Relaxed structures: KH2N

In KH2N, a fraction x of the K atoms was replaced by Na. Every composition used one cell of 8 atoms with 2 of these sites, and the atoms and the lattice relaxed.

KH2N (P21/m), relaxed in SCAN+rVV10 (VASP):
{"group": "P2_1/m", "cell": {"a": 4.483, "b": 3.698, "c": 6.084, "beta": 95.24}, "sites": [["H", "4f", 0.2998, 0.5367, 0.8764], ["K", "2e", 0.2249, 0.75, 0.31], ["N", "2e", 0.2731, 0.75, 0.7685]]}

KH2N (P21/m), relaxed in optB88-vdW (CP2K):
{"group": "P2_1/m", "cell": {"a": 4.556, "b": 3.723, "c": 6.191, "beta": 95.45}, "sites": [["H", "4f", 0.3011, 0.5359, 0.872], ["K", "2e", 0.224, 0.75, 0.3113], ["N", "2e", 0.2757, 0.75, 0.7642]]}

KNaH4N2 (Pm), unstable to distortion according to a learned potential, relaxed in r2SCAN (our DFT code):
{"group": "Pm", "cell": {"a": 4.63, "b": 3.623, "c": 5.91, "beta": 99.88}, "sites": [["H", "2c", 0.3052, 0.2832, 0.8538], ["H", "2c", 0.6922, 0.2163, 0.1416], ["K", "1a", 0.7747, 0, 0.7008], ["N", "1a", 0.8004, 0, 0.2296], ["N", "1b", 0.2848, 0.5, 0.7417], ["Na", "1b", 0.1454, 0.5, 0.3371]]}

KNaH4N2 (Pm), unstable to distortion according to a learned potential, relaxed in PBEsol (our DFT code):
{"group": "Pm", "cell": {"a": 4.579, "b": 3.581, "c": 5.88, "beta": 100.15}, "sites": [["H", "2c", 0.3075, 0.2784, 0.8603], ["H", "2c", 0.688, 0.2212, 0.1339], ["K", "1a", 0.7751, 0, 0.6968], ["N", "1a", 0.7882, 0, 0.2306], ["N", "1b", 0.2921, 0.5, 0.7466], ["Na", "1b", 0.1537, 0.5, 0.3375]]}

KNaH4N2 (Pm), unstable to distortion according to a learned potential, relaxed in r2SCAN+D4 (our DFT code):
{"group": "Pm", "cell": {"a": 4.568, "b": 3.603, "c": 5.867, "beta": 99.21}, "sites": [["H", "2c", 0.2998, 0.2822, 0.8572], ["H", "2c", 0.6951, 0.2175, 0.1385], ["K", "1a", 0.7721, 0, 0.6993], ["N", "1a", 0.7995, 0, 0.2295], ["N", "1b", 0.2846, 0.5, 0.7445], ["Na", "1b", 0.154, 0.5, 0.3354]]}

KNaH4N2 (Pm), unstable to distortion according to a learned potential, relaxed in optB88-vdW (CP2K):
{"group": "Pm", "cell": {"a": 4.534, "b": 3.603, "c": 5.946, "beta": 98.1}, "sites": [["H", "2c", 0.297, 0.2795, 0.8604], ["H", "2c", 0.6966, 0.2207, 0.1339], ["K", "1a", 0.7718, 0, 0.6947], ["N", "1a", 0.7838, 0, 0.2343], ["N", "1b", 0.2857, 0.5, 0.7475], ["Na", "1b", 0.1714, 0.5, 0.335]]}
